Orthorhombic Hf4Ni4Bi3Sb from first principles

Hf4Ni4Bi3Sb was derived from HfNiBi (Pmma) by replacing 25% of the Bi by Sb in an ordered pattern.

How was it computed?
We optimised the atoms and lattice with plane-wave r2SCAN+D3(BJ) in our DFT code, keeping the symmetry. We then ran the hybrid HSE06+D3(BJ) (our DFT code) and the hybrid HSEsol (our DFT code) on the result. For comparison we relaxed it with rVV10 (our DFT code).

Computing times, on virtual CPUs of a shared AMD EPYC server
Method | k-points | One run
r2SCAN+D3(BJ) (our DFT code) | 7×7×7 | 3.2 min on 2 CPUs
r2SCAN+D3(BJ) (VASP) | 7×7×7 | not given
rVV10 (our DFT code) | 7×7×7 | 2.5 min on 2 CPUs
r2SCAN (our DFT code) | 7×7×7 | 2.3 min on 2 CPUs
HSE06+D3(BJ) (our DFT code) | 7×7×7 | 3.9 min on 16 CPUs
HSEsol (our DFT code) | 7×7×7 | 2.9 min on 16 CPUs
PBEsol+DMFT (w2dynamics) | 8×8×8 | not given
One run is the wall time to compute the 12-atom cell from scratch, at fixed geometry with those k-points, plus any analysis of its bands, orbitals and charges, which differs between methods. DMFT's k-points and times are for primitive cells, which can have fewer atoms, and one run covers its bands and all the iterations of its loop.

A machine-learned potential finds that this structure, once disturbed, distorts and gains at least 12 meV per atom. The properties listed below are for a state with no moment on Ni. HSE06+D3(BJ) tends to make a metal's bands too wide and its moments too large, so a GGA is often nearer to measurement. HSEsol tends to make a metal's bands too wide and its moments too large, so a GGA is often nearer to measurement. HSEsol is HSE06's screened hybrid on PBEsol in place of PBE. The density of states is a broadened average over interpolated bands, and can be 20% or more from the value at the Fermi level itself. A review of the runs doubts the density of states, as the average over energy may be far from the value at the Fermi level itself, and can even change the other way.

What does the calculation predict?
Formation energy (eV/atom): r2SCAN+D3(BJ) gives −0.403, rVV10 gives −0.362
Volume per atom (Å³): r2SCAN+D3(BJ) gives 21.38, rVV10 gives 22.43
Density of states within 0.4 eV of E_F (states/eV per atom): r2SCAN+D3(BJ) gives 0.54, HSE06+D3(BJ) gives 0.44, rVV10 gives 0.63, HSEsol gives 0.44

It has no band gap in r2SCAN+D3(BJ). It has none in HSE06+D3(BJ) or HSEsol either. Dynamical mean-field theory (PBEsol+DMFT in w2dynamics; U = 8.5 eV and J = 0.93 eV on Ni d; a static U of 2 eV on Sb p) describes the paramagnet at 600 K. Such results depend on U and J, and some true Mott insulators stay metals. The paramagnet is a Fermi liquid. It has a mass enhancement of 1.1 and no large unscreened d moment.

Where are the atoms?
The crystal is orthorhombic, Fmm2 (No. 42), with a = 6.443 Å, b = 7.995 Å, c = 19.926 Å. Its sites are Ni 4a (0, 0, 0.5901), 4a (0, 0, 0.0890), 8c (0, 0.250, 0.1597); Hf 8d (0.250, 0, 0.1943), 8b (1/4, 1/4, 0.0536); Sb 4a (0, 0, 0.4610); Bi 4a (0, 0, 0.9530), 8c (0, 0.248, 0.2958).